Relaxed structures: Hf5NbAl2C4

One point defect at a time was put into Hf5NbAl2C4: Al vacancy (next to 6 Al, 3 Hf and 3 Nb); Hf vacancy (site 3 of 5); C interstitial. The perfect cell has 36 atoms. Its lattice was held, and the atoms relaxed.

A neutral Al vacancy (next to 6 Al, 3 Hf and 3 Nb) in Hf5NbAl2C4 (P3m1), 36-atom cell, relaxed in PBEsol (VASP):
{"group": "P31m", "cell": {"a": 5.607, "c": 19.361}, "sites": [["Al", "1a", 0, 0, 0.2492], ["Al", "2b", "1/3", "2/3", 0.2493], ["Al", "2b", "1/3", "2/3", 0.7551], ["C", "3c", 0, 0.3333, 0.576], ["C", "3c", 0, 0.336, 0.9227], ["C", "3c", 0, 0.6667, 0.4328], ["C", "3c", 0, 0.667, 0.0657], ["Hf", "1a", 0, 0, 0.5043], ["Hf", "1a", 0, 0, 0.9937], ["Hf", "2b", "1/3", "2/3", 0.5036], ["Hf", "2b", "1/3", "2/3", 0.9945], ["Hf", "3c", 0, 0.3331, 0.3718], ["Hf", "3c", 0, 0.3335, 0.1262], ["Hf", "3c", 0, 0.6608, 0.6361], ["Nb", "3c", 0, 0.6611, 0.8664]]}

A neutral Hf vacancy (site 3 of 5) in Hf5NbAl2C4 (P3m1), 36-atom cell, relaxed in PBEsol (VASP):
{"group": "P31m", "cell": {"a": 5.607, "c": 19.361}, "sites": [["Al", "3c", 0, 0.6675, 0.755], ["Al", "3c", 0, 0.676, 0.2495], ["C", "1a", 0, 0, 0.5735], ["C", "1a", 0, 0, 0.9272], ["C", "2b", "1/3", "2/3", 0.5736], ["C", "2b", "1/3", "2/3", 0.9254], ["C", "3c", 0, 0.3343, 0.4317], ["C", "3c", 0, 0.3509, 0.0659], ["Hf", "1a", 0, 0, 0.371], ["Hf", "2b", "1/3", "2/3", 0.1257], ["Hf", "2b", "1/3", "2/3", 0.3708], ["Hf", "3c", 0, 0.3333, 0.6342], ["Hf", "3c", 0, 0.6668, 0.5024], ["Hf", "3c", 0, 0.6732, 0.9972], ["Nb", "3c", 0, 0.3344, 0.8671]]}

A neutral C interstitial in Hf5NbAl2C4 (P3m1), 36-atom cell, relaxed in PBEsol (VASP):
{"group": "P31m", "cell": {"a": 5.607, "c": 19.361}, "sites": [["Al", "3c", 0, 0.6366, 0.2493], ["Al", "3c", 0, 0.6665, 0.7543], ["C", "1a", 0, 0, 0.2491], ["C", "1a", 0, 0, 0.5725], ["C", "1a", 0, 0, 0.9265], ["C", "2b", "1/3", "2/3", 0.5733], ["C", "2b", "1/3", "2/3", 0.9254], ["C", "3c", 0, 0.3333, 0.0671], ["C", "3c", 0, 0.3337, 0.4314], ["Hf", "1a", 0, 0, 0.1349], ["Hf", "1a", 0, 0, 0.3644], ["Hf", "2b", "1/3", "2/3", 0.1258], ["Hf", "2b", "1/3", "2/3", 0.3725], ["Hf", "3c", 0, 0.3331, 0.6344], ["Hf", "3c", 0, 0.6673, 0.5024], ["Hf", "3c", 0, 0.6678, 0.996], ["Nb", "3c", 0, 0.333, 0.8677]]}
